Relaxed structures: Hf2ZrCN2

In Hf2ZrCN2, every Zr atom was replaced by Ti or V. Each began in the structure of Hf2ZrCN2, and the atoms and the lattice relaxed within its symmetry.

Hf2ZrCN2 (P3m1), relaxed in PBE (VASP):
{"group": "P3m1", "cell": {"a": 3.253, "c": 7.961}, "sites": [["C", "1a", 0, 0, 0.495], ["Hf", "1a", 0, 0, 0.9992], ["Hf", "1b", "1/3", "2/3", 0.3364], ["N", "1b", "1/3", "2/3", 0.8452], ["N", "1c", "2/3", "1/3", 0.1602], ["Zr", "1c", "2/3", "1/3", 0.6639]]}

Hf2VCN2 (P3m1), held on the lattice of Hf2ZrCN2, relaxed in PBE (VASP):
{"group": "P3m1", "cell": {"a": 3.253, "c": 7.961}, "sites": [["C", "1a", 0, 0, 0.515], ["Hf", "1a", 0, 0, 0.9844], ["Hf", "1b", "1/3", "2/3", 0.3513], ["N", "1b", "1/3", "2/3", 0.8422], ["N", "1c", "2/3", "1/3", 0.1574], ["V", "1c", "2/3", "1/3", 0.6497]]}
